Relaxed structures: Sc3TiNi2

Superlattices of Sc3TiNi2 and Sc3TiPt2 were built with (110) interfaces. Each has n planes of Ni and then n of Pt, and n was varied. Indices refer to the conventional cell of the ordered crystal (P4/mmm). Each stands free: its atoms and lattice relaxed, so the two kinds of layer share one in-plane lattice. The two pure crystals are given unstrained, in the same structure.

Sc3TiNi2 (P4/mmm), relaxed in PBEsol (our DFT code):
{"group": "P4/mmm", "cell": {"a": 3.137, "c": 10.194}, "sites": [["Ni", "2h", 0.5, 0.5, 0.1471], ["Sc", "1a", 0, 0, 0], ["Sc", "2g", 0, 0, 0.3019], ["Ti", "1d", 0.5, 0.5, 0.5]]}

Sc3TiNi2 (P4/mmm), relaxed in r2SCAN (VASP):
{"group": "P4/mmm", "cell": {"a": 3.172, "c": 10.317}, "sites": [["Ni", "2h", 0.5, 0.5, 0.1466], ["Sc", "1a", 0, 0, 0], ["Sc", "2g", 0, 0, 0.3005], ["Ti", "1d", 0.5, 0.5, 0.5]]}

Sc3TiNi2 (P4/mmm), relaxed in HSE06 (our DFT code):
{"group": "P4/mmm", "cell": {"a": 3.192, "c": 10.194}, "sites": [["Ni", "2h", 0.5, 0.5, 0.146], ["Sc", "1a", 0, 0, 0], ["Sc", "2g", 0, 0, 0.3021], ["Ti", "1d", 0.5, 0.5, 0.5]]}

Sc3TiNiPt (Pmma), 2 + 2 superlattice, unstable to distortion according to a learned potential, relaxed in r2SCAN (VASP):
{"group": "Pmma", "cell": {"a": 4.592, "b": 10.217, "c": 9.218}, "sites": [["Ni", "4k", 0.25, 0.1471, 0.3747], ["Pt", "4k", 0.25, 0.1545, 0.8736], ["Sc", "2e", 0.25, 0, 0.1315], ["Sc", "2e", 0.25, 0, 0.6182], ["Sc", "4k", 0.25, 0.3024, 0.6214], ["Sc", "4k", 0.25, 0.3137, 0.1282], ["Ti", "2f", 0.25, 0.5, 0.3674], ["Ti", "2f", 0.25, 0.5, 0.8518]]}

Sc3TiNiPt (Pmma), 2 + 2 superlattice, unstable to distortion according to a learned potential, relaxed in HSE06 (our DFT code):
{"group": "Pmma", "cell": {"a": 4.587, "b": 10.237, "c": 9.219}, "sites": [["Ni", "4k", 0.25, 0.1455, 0.3754], ["Pt", "4k", 0.25, 0.1531, 0.8758], ["Sc", "2e", 0.25, 0, 0.1323], ["Sc", "2e", 0.25, 0, 0.619], ["Sc", "4k", 0.25, 0.3032, 0.6237], ["Sc", "4k", 0.25, 0.3134, 0.1287], ["Ti", "2f", 0.25, 0.5, 0.3623], ["Ti", "2f", 0.25, 0.5, 0.8489]]}

Sc3TiPt2 (P4/mmm), unstable to distortion according to a learned potential, relaxed in r2SCAN (VASP):
{"group": "P4/mmm", "cell": {"a": 3.326, "c": 10.115}, "sites": [["Pt", "2h", 0.5, 0.5, 0.1551], ["Sc", "1a", 0, 0, 0], ["Sc", "2g", 0, 0, 0.3131], ["Ti", "1d", 0.5, 0.5, 0.5]]}

Sc3TiPt2 (P4/mmm), unstable to distortion according to a learned potential, relaxed in HSE06 (our DFT code):
{"group": "P4/mmm", "cell": {"a": 3.31, "c": 10.193}, "sites": [["Pt", "2h", 0.5, 0.5, 0.154], ["Sc", "1a", 0, 0, 0], ["Sc", "2g", 0, 0, 0.314], ["Ti", "1d", 0.5, 0.5, 0.5]]}
